Computed properties of Eu3SnZnTe5 (R3m)

Eu3SnZnTe5 was modelled from Pb3SnZnTe5 (R3m; itself made from PbTe by substitution) by replacing Pb by Eu.

How was it computed?
We optimised the atoms and lattice with plane-wave PBEsol, keeping the symmetry. For comparison we relaxed it with the machine-learned potential PET-OMat-S.

Computing times, on virtual CPUs of a shared AMD EPYC server
Method | k-points | One run
PBEsol | 8×8×8 | 2.6 min on 4 CPUs
HISS | 4×4×4 | 2.8 min on 8 CPUs
HSE06 | 4×4×4 | 3.6 min on 8 CPUs
PET-OMat-S | n/a | under 1 s on 1 CPU
One run is the wall time to compute the 10-atom cell from scratch, at fixed geometry with those k-points, plus any analysis of its bands, orbitals and charges, which differs between methods.

In a related crystal, the density of states at E_F still moved on a denser k-mesh. PBEsol: Without U the 4f levels lie too near the Fermi level. The density of states is a broadened average over interpolated bands, and can be 20% or more from the value at the Fermi level itself. Bulk Eu3SnZnTe5 was computed with parallel spins. At its relaxed geometry under PBEsol, the lower of two antiparallel starts ends within 15 meV per magnetic atom, so the true order is left open.

What does the calculation predict?
Method | Formation energy (eV/atom) | Spin moment per atom (μB) | Volume per atom (Å³) | Density of states at E_F (states/eV per atom)
PBEsol | −1.065 | 2.10 | 30.45 | 1.32
PET-OMat-S | −1.088 | n/a | 32.72 | n/a

It has no band gap in PBEsol, and the states at the Fermi level are mainly Eu f.

What is known of its stability?
At 0 K, PET-OMat-S finds almost no stiffness against one strain.

Where are the atoms?
The crystal is trigonal (R3m). Its primitive cell in JSON:
{"lattice_angstrom": [[2.1996, 3.8099, 0.0], [-2.1996, 3.8099, 0.0], [0.0, -2.5399, 18.1691]], "species": ["Zn", "Sn", "Te", "Te", "Te", "Te", "Te", "Eu", "Eu", "Eu"], "fractional": [[0.5008, 0.5008, 0.5025], [0.895, 0.895, 0.6851], [0.9998, 0.9998, 0.9994], [0.4026, 0.4026, 0.2079], [0.8067, 0.8067, 0.4202], [0.1947, 0.1947, 0.584], [0.5963, 0.5963, 0.7888], [0.7012, 0.7012, 0.1037], [0.1043, 0.1043, 0.313], [0.2984, 0.2984, 0.8953]]}